CuAgAl2Br8 (C2)

CuAgAl2Br8 was built from CuAlCl4 (I-4) by replacing Cl by Br, then replacing 50% of the Cu by Ag in an ordered pattern.

Method
The geometry is from r2SCAN (our DFT code, 500 eV cutoff) under symmetry constraints. Single-point runs followed with the hybrid HSE06 (Quantum ESPRESSO). Values from PBEsol (our DFT code) follow a separate relaxation.

Computing times, on virtual CPUs of a shared AMD EPYC server
Method | k-points | One run
r2SCAN (our DFT code) | 4×4×3 | 82 s on 1 CPU
PBEsol (our DFT code) | 4×4×3 | 43 s on 1 CPU
r2SCAN+D4 (our DFT code) | 4×4×3 | 51 s on 1 CPU
mBEEF (VASP) | 4×4×3 | not given
DD-RSH-CAM (VASP) | 2×2×2 | not given
HSE06 (Quantum ESPRESSO) | 2×2×2 | not given
One run is the wall time to compute the 12-atom cell from scratch, at fixed geometry with those k-points, plus any analysis of its bands, orbitals and charges, which differs between methods. One run of DD-RSH-CAM (VASP) leaves out the run for its permittivity.

Structure
The crystal is monoclinic (C2). Its primitive cell in fractional coordinates:
a, b, c = 6.778, 6.778, 8.487 Å; α, β, γ = 90.06°, 89.94°, 76.64°
Al 0.4915 0.0084 0.7408
Al 0.0084 0.4915 0.2592
Br 0.5913 0.1318 0.9748
Br 0.1344 0.6268 0.4787
Br 0.6046 0.6568 0.742
Br 0.1095 0.1419 0.274
Br 0.6268 0.1344 0.5213
Br 0.1318 0.5913 0.0252
Br 0.1419 0.1095 0.726
Br 0.6568 0.6046 0.258
Ag 0.9987 0.9987 0
Cu 0.5043 0.5043 0.5

Properties
Band gap (eV): r2SCAN gives 2.69, HSE06 gives 3.98, PBEsol gives 2.28
Volume per atom (Å³): r2SCAN gives 31.61, PBEsol gives 30.53
Mean static permittivity: r2SCAN gives 4.8, PBEsol gives 5.1
Bulk modulus (GPa): PBEsol gives 8
Harmonic-mean electron mass (m_e): r2SCAN gives 0.378, PBEsol gives 0.343
Long-wavelength refractive index: r2SCAN gives 1.77, PBEsol gives 1.87

In r2SCAN the gap is direct in this ordered cell; the valence edge is mainly Cu d. The hybrid DD-RSH-CAM in the program VASP disagrees on the band gap, giving 6.22 eV. The machine-learned potential PET-OMat-S disagrees on the volume per atom, giving 34.60 Å³.

Stability
At 0 K, r2SCAN finds no imaginary vibration at the zone centre.